Relaxed structures: Li2MgMn3O8

One point defect at a time was put into Li2MgMn3O8: Mn-on-Li antisite; Mn vacancy. The perfect cell has 28 atoms. Its lattice was held, and the atoms relaxed.

A neutral Mn vacancy in Li2MgMn3O8 (R-3m), 28-atom cell, spin-polarized, relaxed in PBE (Quantum ESPRESSO):
{"group": "C2/m", "cell": {"a": 9.993, "b": 5.769, "c": 10.327, "beta": 108.82}, "sites": [["Li", "4i", 0.0583, 0.5, 0.6746], ["Li", "4i", 0.0613, 0, 0.1808], ["Mg", "4i", 0.2476, 0, 0.7464], ["Mn", "2b", 0, 0.5, 0], ["Mn", "4e", 0.25, 0.25, 0], ["Mn", "4f", 0.25, 0.25, 0.5], ["O", "4i", 0.1321, 0.5, 0.8958], ["O", "4i", 0.1416, 0.5, 0.3912], ["O", "4i", 0.144, 0, 0.398], ["O", "4i", 0.1456, 0, 0.8921], ["O", "8j", 0.1262, 0.2724, 0.1062], ["O", "8j", 0.1503, 0.2546, 0.6106]]}
